BaSrNi2Zn2Si4 (C222)

BaSrNi2Zn2Si4 was modelled from SrNiZnGe2 (I-4m2) by replacing 50% of the Sr by Ba in an ordered pattern, then replacing Ge by Si.

How was it computed?
Structure relaxed by r2SCAN in our DFT code. Relaxed separately: the hybrid HSE06 (our DFT code), PBEsol (our DFT code) and the machine-learned potential PET-OMat-S.

Computing times, on virtual CPUs of a shared AMD EPYC server
Method | k-points | One run
r2SCAN (our DFT code) | 6×5×6 | 82 s on 1 CPU
r2SCAN (VASP) | 6×5×6 | not given
PBEsol (our DFT code) | 6×5×6 | 51 s on 1 CPU
r2SCAN+rVV10 (our DFT code) | 6×5×6 | 64 s on 1 CPU
HLE17 (VASP) | 6×5×6 | not given
HSE06 (our DFT code) | 6×5×6 | 2.1 min on 4 CPUs
PET-OMat-S | n/a | 1 s on 1 CPU
One run is the wall time to compute the 10-atom cell from scratch, at fixed geometry with those k-points, plus any analysis of its bands, orbitals and charges, which differs between methods.

The properties listed below are for a state with no moment on Ni. HSE06 tends to make a metal's bands too wide and its moments too large, so a GGA is often nearer to measurement. The density of states is a broadened average over interpolated bands, and can be 20% or more from the value at the Fermi level itself.

Where are the atoms?
The crystal is orthorhombic (C222). Its primitive cell in POSCAR format:
BaSrNi2Zn2Si4
1.0
4.2203 4.2203 0
4.2206 -4.2206 0
-2.1102 -2.1102 -5.1024
Ni Zn Si Ba Sr
2 2 4 1 1
Direct
0.5 0.7422 0.5
0 0.2578 0.5
0 0.7436 0.5
0.5 0.2564 0.5
0.1248 0.5 0.2496
0.6279 0 0.2558
0.3721 0 0.7442
0.8752 0.5 0.7504
0 0 0
0.5 0.5 0

What does the calculation predict?
Method | Formation energy (eV/atom) | Volume per atom (Å³) | Bulk modulus (GPa) | Density of states within 0.4 eV of E_F (states/eV per atom)
r2SCAN | −0.365 | 18.18 | n/a | 0.47
HSE06 | −0.331 | 18.21 | n/a | 0.36
PBEsol | −0.406 | 17.64 | n/a | 0.50
PET-OMat-S | −0.350 | 18.41 | 78 | n/a

It has no band gap in r2SCAN. It has none in HSE06 either.

What is known of its stability?
At 0 K, PET-OMat-S finds no imaginary vibration in a supercell of 80 atoms.